Relaxed structures: TiRuO3

Hydrostatic pressure was applied to TiRuO3. The atoms and the lattice relaxed at each pressure.

TiRuO3 (R3c), at 2.5 GPa, relaxed in r2SCAN (VASP):
{"group": "R3c", "cell": {"a": 4.855, "c": 14.942}, "sites": [["O", "18b", 0.0149, 0.3357, 0.6158], ["Ru", "6a", 0, 0, 0.2051], ["Ti", "6a", 0, 0, 0.0243]]}

TiRuO3 (R3c), at 2.5 GPa, relaxed in PBEsol (Quantum ESPRESSO):
{"group": "R3c", "cell": {"a": 4.76, "c": 15.139}, "sites": [["O", "18b", 0.002, 0.3437, 0.7177], ["Ru", "6a", 0, 0, 0.2961], ["Ti", "6a", 0, 0, 0.4739]]}

TiRuO3 (R3c), at 5 GPa, relaxed in r2SCAN (VASP):
{"group": "R3c", "cell": {"a": 4.83, "c": 14.943}, "sites": [["O", "18b", 0.0145, 0.3362, 0.6158], ["Ru", "6a", 0, 0, 0.2049], ["Ti", "6a", 0, 0, 0.0247]]}

TiRuO3 (R3c), at 10 GPa, relaxed in r2SCAN (VASP):
{"group": "R3c", "cell": {"a": 4.785, "c": 14.944}, "sites": [["O", "18b", 0.0037, 0.3471, 0.7176], ["Ru", "6a", 0, 0, 0.2954], ["Ti", "6a", 0, 0, 0.4747]]}

TiRuO3 (R3c), at 10 GPa, relaxed in PBEsol (Quantum ESPRESSO):
{"group": "R3c", "cell": {"a": 4.699, "c": 15.112}, "sites": [["O", "18b", 0.0098, 0.3368, 0.6156], ["Ru", "6a", 0, 0, 0.2035], ["Ti", "6a", 0, 0, 0.0267]]}
